Crystal record: CsMgVF6 (Imma)

The starting structure is that of CsMgFeF6 (Imma), with Fe replaced by V.

Method
VASP relaxed the atoms and the lattice in PBE+U, with PBE PAW potentials (F, Mg, V_pv, Cs_sv), a 520 eV cutoff, Gaussian smearing of 0.05 eV, U = 3.25 eV on V d and 4×4×4 k-points along the computed cell's own vectors. r2SCAN was run once at that geometry, with no U, from the same starting spins. The spins are collinear and spin–orbit coupling is left out, so no moment has an orbital part. An atom's moment is the part within a sphere round it, so the atoms' moments needn't add up to the cell's. In a test, such moments on V to Ni lay typically 0.2 to 0.4 μB from measured ordered moments. In a test, a search of spin orders like the one below ended with antiparallel spins for three in four known antiferromagnets, and with parallel ones for seven in eight ferromagnets.

Computing times, on virtual CPUs of a shared Intel Xeon server
Method | k-points | Work | Runs | Total CPU time
PBE+U (VASP) | 4×4×4 | 1 cell of 18 atoms, relaxed | 4 | 3.3 h
r2SCAN (VASP) | 4×4×4 | 1 cell of 18 atoms, fixed geometry | 1 | 92 min
A total includes any relaxation, mostly from another method's geometry, and further runs for band edges, spin states, other properties or references, whose cells and meshes can differ.

The PBE+U formation energy is against the pure elements, each relaxed by the same method but with no U on V. It includes the fitted corrections of Wang et al. (2021) that the Materials Project uses: −0.462 eV for each F and −1.700 eV for each V. In a test on known compounds, such values lay typically 0.05 eV per atom from measured enthalpies, and over 0.18 in one case of ten. It doesn't show whether the crystal is stable against other compounds.

Structure
The crystal is orthorhombic (Imma). Its 18-atom cell in extended XYZ format, in Å:
18
Lattice="-3.6805 3.7829 5.2591 3.6805 -3.7829 5.2591 3.6805 3.7829 -5.2591" pbc="T T T"
F 0 5.674 0.741
F 3.681 1.891 1.944
F 2.281 3.348 3.97
F 1.399 4.218 -1.289
F -2.281 3.348 3.97
F 2.281 0.435 3.97
F 3.681 -1.891 4.518
F 0 1.891 3.315
F 1.399 0.435 1.289
F 2.281 -0.435 6.548
F 5.962 0.435 1.289
F 1.399 3.348 1.289
Mg -1.84 1.891 2.63
Mg 1.84 1.891 2.63
V 0 3.783 0
V 0 0 0
Cs 0 1.891 6.45
Cs 3.681 1.891 -1.19

Spin moments in μB, in the same order of atoms:
PBE+U: 0.01 0.00 0.00 0.00 0.00 0.00 0.01 0.00 0.00 0.00 0.00 0.00 0.00 0.00 1.90 1.90 0.00 0.00
r2SCAN: 0.03 0.00 0.00 0.00 0.00 0.00 0.03 0.00 0.00 0.00 0.00 0.00 0.00 0.00 1.87 1.87 0.00 0.00

Results
Net spin moment of the 18-atom cell: PBE+U gives 4.00 μB, r2SCAN gives 4.00 μB
Formation energy: PBE+U gives −3.468 eV/atom
Volume: PBE+U gives 16.27 Å³ per atom

In PBE+U the state given has parallel spins, and a gap at the computed k-points. Its spins started with sizes of 3 μB on V. The crystal was first relaxed from a start with parallel spins, and one other pattern of signs was then tried at that geometry. The first state is the one given. The other had antiparallel spins that cancel, and lay within 1 meV per atom of V of it, above or below. So small a difference leaves the true order open. The relaxation kept the symmetry of the atoms and their starting spins. Any distortions of under 0.02 Å were then averaged out.